Computed properties of TaTi3C2Ge2 (Pmm2)

TaTi3C2Ge2 was derived from TaTi3C2Si2 (Pmm2; itself made from TiSi by substitution) by replacing Si by Ge.

We optimised the atoms and lattice with plane-wave r2SCAN in VASP, keeping the symmetry. For comparison we relaxed it with PBEsol (Quantum ESPRESSO), the machine-learned potential PET-OMat-S and MS0 (VASP).

Computing times, on virtual CPUs of a shared Intel Xeon server
Method | k-points | One run
r2SCAN (VASP) | 13×7×6 | not given
r2SCAN (GPAW) | 13×7×6 | 2.3 min on 8 CPUs
PBEsol (Quantum ESPRESSO) | 13×7×6 | not given
rSCAN (VASP) | 13×7×6 | not given
MS0 (VASP) | 13×7×6 | not given
PET-OMat-S | n/a | under 1 s on 1 CPU
One run is the wall time to compute the 8-atom cell from scratch, at fixed geometry with those k-points, plus any analysis of its bands, orbitals and charges, which differs between methods.

The formation energy's elemental references include diamond-cubic C. MS0 is the first meta-GGA “made simple”. The density of states is a broadened average over interpolated bands, and can be 20% or more from the value at the Fermi level itself.

{"space_group": "Pmm2 (No. 25)", "abc_angstrom": [3.049, 5.756, 6.515], "angles": [90, 90, 90], "sites": [["C", "2h", 0.5, 0.2528, 0.1384], ["Ge", "2g", 0, 0.2419, 0.6628], ["Ti", "1d", 0.5, 0.5, 0.3872], ["Ti", "1c", 0.5, 0, 0.3769], ["Ti", "1a", 0, 0, 0.023], ["Ta", "1b", 0, 0.5, 0.0163]]}

Property | r2SCAN | PBEsol | PET-OMat-S | MS0
Formation energy (eV/atom) | −0.396 | −0.378 | −0.336 | −0.320
Volume per atom (Å³) | 14.29 | 13.92 | 14.43 | 14.20
Bulk modulus (GPa) | n/a | n/a | 142 | n/a
Density of states at E_F (states/eV per atom) | 0.53 | 0.56 | n/a | 0.51

It has no band gap in r2SCAN, and the states at the Fermi level are mainly Ti d.

At 0 K, PET-OMat-S finds no imaginary vibration in a supercell of 16 atoms.